Relaxed structures: ZrMoO4

Films of ZrMoO4 with (100) faces were cut to different thicknesses. Each has the bulk's composition, and bare surfaces. Indices refer to the conventional cell of the ordered crystal (Cmmm). On the tetragonal axes of the simpler crystal in which Zr and Mo aren't told apart, (100) is of the type {110}. The in-plane lattice was held at the bulk's, and all atoms relaxed.

The (100) surface of ZrMoO4 (Cmmm), 6.7 Å film, spin-polarized, relaxed in r2SCAN:
12
Lattice="3.228 0 0 0 6.7435 0 0 0 19.015" pbc="T T F"
O 1.614 3.372 6.39
Zr 0 3.372 7.499
O 0 1.227 7.778
O 0 5.516 7.778
Mo 1.614 0 8.086
O 1.614 3.372 9.074
O 1.614 0 9.941
Mo 1.614 3.372 10.929
O 0 2.145 11.237
O 0 4.599 11.237
Zr 0 0 11.516
O 1.614 0 12.625

The (100) surface of ZrMoO4 (Cmmm), 6.7 Å film, spin-polarized, relaxed in PBEsol:
12
Lattice="3.2118 0 0 0 6.711 0 0 0 19.015" pbc="T T F"
O 1.606 3.355 6.396
Zr 0 3.355 7.51
O 0 1.218 7.787
O 0 5.493 7.787
Mo 1.606 0 8.089
O 1.606 3.355 9.076
O 1.606 0 9.939
Mo 1.606 3.355 10.926
O 0 2.137 11.228
O 0 4.574 11.228
Zr 0 0 11.505
O 1.606 0 12.619

The (100) surface of ZrMoO4 (Cmmm), 10.0 Å film, spin-polarized, relaxed in r2SCAN:
18
Lattice="3.228 0 0 0 6.7435 0 0 0 22.3571" pbc="T T F"
O 1.614 3.372 6.549
Zr 0 3.372 7.658
O 0 1.242 7.758
O 0 5.502 7.758
Mo 1.614 0 7.911
O 1.614 3.372 9.287
O 1.614 0 9.858
Zr 0 0 11.179
O 0 2.1 11.179
Mo 1.614 3.372 11.179
O 0 4.643 11.179
O 1.614 0 12.499
O 1.614 3.372 13.07
Mo 1.614 0 14.446
O 0 1.242 14.599
O 0 5.502 14.599
Zr 0 3.372 14.699
O 1.614 3.372 15.808

The (100) surface of ZrMoO4 (Cmmm), 10.0 Å film, spin-polarized, relaxed in PBEsol:
18
Lattice="3.2118 0 0 0 6.711 0 0 0 22.3571" pbc="T T F"
O 1.606 3.355 6.563
O 0 1.213 7.733
Zr 0 3.355 7.684
O 0 5.498 7.733
Mo 1.606 0 7.921
O 1.606 3.355 9.26
O 1.606 0 9.843
Zr 0 0 11.179
O 0 2.085 11.179
Mo 1.606 3.355 11.179
O 0 4.626 11.179
O 1.606 0 12.515
O 1.606 3.355 13.097
Mo 1.606 0 14.436
O 0 1.213 14.625
O 0 5.498 14.625
Zr 0 3.355 14.673
O 1.606 3.355 15.794

The (100) surface of ZrMoO4 (Cmmm), 13.4 Å film, spin-polarized, relaxed in r2SCAN:
24
Lattice="3.228 0 0 0 6.7435 0 0 0 25.6993" pbc="T T F"
O 1.614 3.372 6.417
Zr 0 3.372 7.533
O 0 1.229 7.76
O 0 5.515 7.76
Mo 1.614 0 8
O 1.614 3.372 9.108
O 1.614 0 9.91
Mo 1.614 3.372 10.99
O 0 2.111 11.14
O 0 4.632 11.14
Zr 0 0 11.331
O 1.614 0 12.583
O 1.614 3.372 13.116
Zr 0 3.372 14.369
O 0 1.261 14.559
O 0 5.483 14.559
Mo 1.614 0 14.709
O 1.614 3.372 15.789
O 1.614 0 16.592
Mo 1.614 3.372 17.699
O 0 2.143 17.94
O 0 4.6 17.94
Zr 0 0 18.166
O 1.614 0 19.282

The (100) surface of ZrMoO4 (Cmmm), 13.4 Å film, spin-polarized, relaxed in PBEsol:
24
Lattice="3.2118 0 0 0 6.711 0 0 0 25.6993" pbc="T T F"
O 1.606 3.355 6.429
Zr 0 3.355 7.552
O 0 1.212 7.765
O 0 5.499 7.765
Mo 1.606 0 8.022
O 1.606 3.355 9.104
O 1.606 0 9.912
Mo 1.606 3.355 10.993
O 0 2.102 11.143
O 0 4.609 11.143
Zr 0 0 11.346
O 1.606 0 12.592
O 1.606 3.355 13.107
Zr 0 3.355 14.353
O 0 1.254 14.556
O 0 5.457 14.556
Mo 1.606 0 14.706
O 1.606 3.355 15.787
O 1.606 0 16.595
Mo 1.606 3.355 17.677
O 0 2.144 17.934
O 0 4.567 17.934
Zr 0 0 18.147
O 1.606 0 19.271
